Crystal record: Sb4Se3Te3 (Immm)

The starting structure is that of Sb2Te3 (Immm), with 1/2 of the Te replaced by Se in one ordered arrangement.

Structure relaxed by r2SCAN in our DFT code. Also run on that structure: the hybrid HSE06 (our DFT code). Relaxed separately: PBEsol (our DFT code) and the machine-learned potential PET-OMAD-S.

Computing times, on virtual CPUs of a shared AMD EPYC server
Method | k-points | One run
r2SCAN (our DFT code) | 7×7×7 | 1.8 min on 2 CPUs
r2SCAN (VASP) | 7×7×7 | not given
PBEsol (our DFT code) | 7×7×7 | 66 s on 2 CPUs
r2SCAN+rVV10 (VASP) | 7×7×7 | not given
HLE17 (VASP) | 7×7×7 | not given
HSE06 (our DFT code) | 7×7×7 | 57 s on 16 CPUs
HSEsol (our DFT code) | 7×7×7 | 60 s on 16 CPUs
PET-OMAD-S | n/a | under 1 s on 1 CPU
One run is the wall time to compute the 10-atom cell from scratch, at fixed geometry with those k-points, plus any analysis of its bands, orbitals and charges, which differs between methods.

HSE06 tends to make a metal's bands too wide and its moments too large, so a GGA is often nearer to measurement. The density of states is a broadened average over interpolated bands, and can be 20% or more from the value at the Fermi level itself.

The crystal is orthorhombic (Immm). Its primitive cell in extended XYZ format, in Å:
10
Lattice="-4.2353 0 0 0 6.1703 0 2.1176 -3.0851 -11.2688" pbc="T T T"
Se -2.118 3.085 -4.254
Se 0 0 -7.014
Se -2.118 0 0
Sb -2.118 0 -8.918
Sb 0 3.085 -2.35
Sb -2.118 0 -4.408
Sb 0 3.085 -6.861
Te 0 0 -2.367
Te -2.118 3.085 -8.901
Te -2.118 3.085 0

Formation energy (eV/atom): r2SCAN gives 0.018, PBEsol gives −0.035, PET-OMAD-S gives −0.058
Volume per atom (Å³): r2SCAN gives 29.45, PBEsol gives 27.87, PET-OMAD-S gives 27.95
Density of states at E_F (states/eV per atom): r2SCAN gives 0.49, HSE06 gives 0.40, PBEsol gives 0.59
Highest phonon at Γ (cm⁻¹): PBEsol gives 147, PET-OMAD-S gives 153

It has no band gap in r2SCAN, and the states at the Fermi level are mainly Sb p and Se p. It has none in HSE06 or HSEsol either.

At 0 K, PBEsol finds a vibration that is very soft or unstable.